Computed properties of CaCoNiBi2 (I-4m2)

CaCoNiBi2 was derived from CaCoNiAs2 (I-4m2; itself made from SrNi2As2 by substitution) by replacing As by Bi.

Method
VASP relaxed the cell in PBEsol, with PBE PAW potentials (Ca_sv, Co, Ni, Bi_d), a 450 eV cutoff, Gaussian smearing of 0.1 eV. That geometry also served for r2SCAN (VASP). A copy was also relaxed with the machine-learned potential MACE-MPA-0.

Computing times, on virtual CPUs of a shared server
Method | k-points | One run
PBEsol (VASP) | 9×9×9 | 2.6 min on 2 CPUs
r2SCAN (VASP) | 9×9×9 | 13 min on 4 CPUs
MACE-MPA-0 | n/a | under 1 s on 1 CPU
One run is the wall time to compute the 5-atom cell from scratch, at fixed geometry with those k-points, plus any analysis of its bands, orbitals and charges, which differs between methods.

A machine-learned potential finds that this structure, once disturbed, distorts and gains at least 39 meV per atom. The density of states is a broadened average over interpolated bands, and can be 20% or more from the value at the Fermi level itself. Bulk CaCoNiBi2 was computed with parallel spins. At its relaxed geometry under PBEsol, the lower of two antiparallel starts ends within 15 meV per magnetic atom, so the true order is left open.

Properties
Property | Method and value
Formation energy (eV/atom) | PBEsol gives −0.094, MACE-MPA-0 gives −0.057
Spin moment per atom (μB) | PBEsol gives 0.19, r2SCAN gives 0.34
Volume per atom (Å³) | PBEsol gives 21.87, MACE-MPA-0 gives 22.26
Density of states at E_F (states/eV per atom) | PBEsol gives 0.89, r2SCAN gives 0.47

It has no band gap in PBEsol, and the states at the Fermi level are mainly Co d and Ni d.

Stability
At 0 K, MACE-MPA-0 finds it unstable, with imaginary vibration at the zone centre (down to 29i cm⁻¹).

Structure
The crystal is tetragonal (I-4m2). Its primitive cell in extended XYZ format, in Å:
5
Lattice="0 -4.4019 0 -4.4019 0 0 2.201 -2.201 -5.6426" pbc="T T T"
Ca 0 0 0
Co 0 -2.201 -2.821
Ni -2.201 -4.402 -2.821
Bi 0 -4.402 -4.1
Bi -2.201 -2.201 -1.543